Relaxed structures: RuPdGe2

Films of RuPdGe2 with (100) faces were cut to different thicknesses. Each has the bulk's composition, and bare surfaces. The in-plane lattice was held at the bulk's, and all atoms relaxed.

RuPdGe2 (P21), relaxed in PBEsol:
{"group": "P2_1", "cell": {"a": 4.837, "b": 4.867, "c": 4.901, "beta": 91.51}, "sites": [["Ge", "2a", 0.1623, 0.6576, 0.5755], ["Ge", "2a", 0.3501, 0.3361, 0.0977], ["Pd", "2a", 0.1367, 0.8633, 0.1008], ["Ru", "2a", 0.3539, 0.1429, 0.6208]]}

The (100) surface of RuPdGe2 (P21), 4.8 Å film, relaxed in PBEsol:
8
Lattice="4.9005 0 0 0 4.8665 0 0 0 16.5122" pbc="T T F"
Ge 1.956 3.206 6.764
Pd 4.431 4.126 6.767
Ge 4.427 1.658 7.327
Ru 1.966 0.743 7.529
Ru 3.062 3.177 8.983
Ge 0.601 4.092 9.185
Ge 3.072 0.772 9.748
Pd 0.597 1.692 9.745

The (100) surface of RuPdGe2 (P21), 9.7 Å film, relaxed in PBEsol:
16
Lattice="4.9005 0 0 0 4.8665 0 0 0 21.3477" pbc="T T F"
Pd 4.354 4.11 6.697
Ge 1.941 3.197 6.752
Ge 4.388 1.64 7.362
Ru 1.882 0.74 7.6
Ru 3.071 3.157 9.039
Ge 0.533 4.091 9.019
Ge 2.927 0.773 9.875
Pd 0.53 1.759 9.953
Pd 4.625 4.192 11.395
Ge 2.228 3.206 11.473
Ru 2.085 0.723 12.309
Ge 4.622 1.657 12.329
Ru 3.273 3.173 13.748
Ge 0.768 4.073 13.985
Ge 3.214 0.763 14.596
Pd 0.802 1.677 14.651

The (100) surface of RuPdGe2 (P21), 14.5 Å film, relaxed in PBEsol:
24
Lattice="4.9005 0 0 0 4.8665 0 0 0 26.1833" pbc="T T F"
Ge 1.929 3.196 6.744
Pd 4.34 4.109 6.693
Ge 4.376 1.636 7.367
Ru 1.866 0.741 7.6
Ru 3.058 3.149 9.033
Ge 0.522 4.084 9.008
Ge 2.915 0.775 9.879
Pd 0.541 1.765 9.984
Pd 4.57 4.195 11.366
Ge 2.223 3.196 11.467
Ru 2.033 0.707 12.373
Ge 4.587 1.646 12.355
Ru 3.25 3.14 13.81
Ge 0.695 4.08 13.828
Ge 3.059 0.762 14.716
Pd 0.713 1.762 14.817
Pd 4.742 4.198 16.199
Ge 2.368 3.209 16.304
Ru 2.225 0.716 17.151
Ge 4.761 1.651 17.175
Ru 3.416 3.174 18.583
Ge 0.906 4.069 18.817
Ge 3.354 0.763 19.439
Pd 0.942 1.676 19.49
